Crystal record: V2ReOsO8 (P21/m)

The starting structure is that of VReO4 (P21/m), with the Re on one of its sites replaced by Os.

Method
VASP relaxed the atoms and the lattice in PBE+U, with PBE PAW potentials (O, V_pv, Re, Os), a 520 eV cutoff, Gaussian smearing of 0.05 eV, U = 3.25 eV on V d and 4×4×3 k-points along the computed cell's own vectors. r2SCAN was run once at that geometry, with no U, from the same starting spins. The spins are collinear and spin–orbit coupling is left out, so no moment has an orbital part. An atom's moment is the part within a sphere round it, so the atoms' moments needn't add up to the cell's. In a test, such moments on V to Ni lay typically 0.2 to 0.4 μB from measured ordered moments. In a test, a search of spin orders like the one below ended with antiparallel spins for three in four known antiferromagnets, and with parallel ones for seven in eight ferromagnets.

Computing times, on virtual CPUs of a shared server
Method | k-points | Work | Runs | Total CPU time
PBE+U (VASP) | 4×4×3 | 1 cell of 24 atoms, relaxed | 6 | 9.8 h
r2SCAN (VASP) | 4×4×3 | 1 cell of 24 atoms, fixed geometry | 1 | 1.8 h
A total includes any relaxation, mostly from another method's geometry, and further runs for band edges, spin states, other properties or references, whose cells and meshes can differ.

In a metal, r2SCAN tends to overstate moments. The PBE+U formation energy is against the pure elements, each relaxed by the same method but with no U on V. It includes the fitted corrections of Wang et al. (2021) that the Materials Project uses: −0.687 eV for each O and −1.700 eV for each V. In a test on known compounds, such values lay typically 0.05 eV per atom from measured enthalpies, and over 0.18 in one case of ten. It doesn't show whether the crystal is stable against other compounds.

Results
Property | Method and value
Net spin moment of the 24-atom cell | PBE+U gives 6.09 μB, r2SCAN gives 6.00 μB
Formation energy | PBE+U gives −2.080 eV/atom
Volume | PBE+U gives 10.89 Å³ per atom

In PBE+U the state given has antiparallel spins that don't cancel, and no gap or one of under 0.1 eV. Its spins started with sizes of 3 μB on V, 1 μB on Re and 1 μB on Os. The crystal was first relaxed from a start with parallel spins, and two other patterns of signs were then tried at that geometry. The first state is the one given. The nearest other had antiparallel spins that don't cancel, with a net moment of 1.66 μB for this cell, and lay within 1 meV per atom of Os, Re or V of it, above or below. So small a difference leaves the true order open. The relaxation kept the symmetry of the atoms and their starting spins. Any distortions of under 0.02 Å were then averaged out.

Structure
The crystal is monoclinic (P21/m). Its 24-atom cell in POSCAR format:
V2ReOsO8
1.0
5.787 0 -0.0067
0 6.6213 0
-2.8988 0 6.8264
O V Re Os
16 4 2 2
Direct
0.4832 0.25 0.4733
0.2117 0.75 0.9319
0.9719 0.25 0.4346
0.7422 0.75 0.9708
0.7883 0.25 0.0681
0.5168 0.75 0.5267
0.2578 0.25 0.0292
0.0281 0.75 0.5654
0.3798 0.4525 0.7516
0.1324 0.9605 0.2518
0.8676 0.4605 0.7482
0.6202 0.9525 0.2484
0.3798 0.0475 0.7516
0.1324 0.5395 0.2518
0.8676 0.0395 0.7482
0.6202 0.5475 0.2484
0.6345 0.25 0.7747
0.3655 0.75 0.2253
0.1174 0.25 0.7324
0.8826 0.75 0.2676
0.1596 0.25 0.2528
0.8404 0.75 0.7472
0.3979 0.75 0.7488
0.6021 0.25 0.2512

Spin moments in μB, in the same order of atoms:
PBE+U: −0.01 −0.02 −0.04 −0.02 −0.02 −0.01 −0.02 −0.04 −0.11 −0.04 −0.04 −0.11 −0.11 −0.04 −0.04 −0.11 1.72 1.72 1.79 1.79 0.36 0.36 −0.60 −0.60
r2SCAN: −0.02 −0.04 −0.05 −0.03 −0.04 −0.02 −0.03 −0.05 −0.11 −0.04 −0.04 −0.11 −0.11 −0.04 −0.04 −0.11 1.46 1.46 1.63 1.63 0.84 0.84 −0.72 −0.72